Crystal record: AgDyO2 (I41/amd)

AgDyO2 was built from NaNdO2 (I41/amd) by replacing Na by Ag, then replacing Nd by Dy.

How was it computed?
The geometry is from PBE (420 eV cutoff) under symmetry constraints. Values from the machine-learned potential SevenNet-0 and r2SCAN follow a separate relaxation.

Computing times, on virtual CPUs of a shared Intel Xeon (Granite Rapids) server
Method | k-points | One run
PBE | 9×9×9 | 1.8 min on 4 CPUs
r2SCAN | 9×9×9 | 2 min on 4 CPUs
HSE03 | 5×5×5 | 2.8 min on 4 CPUs
SevenNet-0 | n/a | under 1 s on 1 CPU
One run is the wall time to compute the 8-atom cell from scratch, at fixed geometry with those k-points, plus any analysis of its bands, orbitals and charges, which differs between methods.

A machine-learned potential finds that this structure, once disturbed, distorts and gains at least 15 meV per atom. The density of states is a broadened average over interpolated bands, and can be 20% or more from the value at the Fermi level itself. PBE often misses the gap of magnetic compounds like this one. PBE: Without U the 4f levels lie too near the Fermi level. r2SCAN: Without U the 4f levels lie too near the Fermi level. The spins were started parallel, and another order may lie lower.

Where are the atoms?
Tetragonal, I41/amd (No. 141, origin choice 1), with a = 4.572 Å, c = 11.343 Å
O 8e (0, 0, 0.2056)
Ag 4b (0, 0, 1/2)
Dy 4a (0, 0, 0)

What does the calculation predict?
Property | PBE | SevenNet-0 | r2SCAN
Formation energy (eV/atom) | −2.063 | −2.209 | −2.281
Spin moment per atom (μB) | 1.25 | n/a | 1.25
Volume per atom (Å³) | 14.82 | 14.66 | 14.36
Density of states at E_F (states/eV per atom) | 0.37 | n/a | 1.24

It has no band gap in PBE, and the states at the Fermi level are mainly Dy f.

What is known of its stability?
At 0 K, SevenNet-0 finds it unstable, with imaginary vibration in a supercell of 64 atoms (down to 37i cm⁻¹).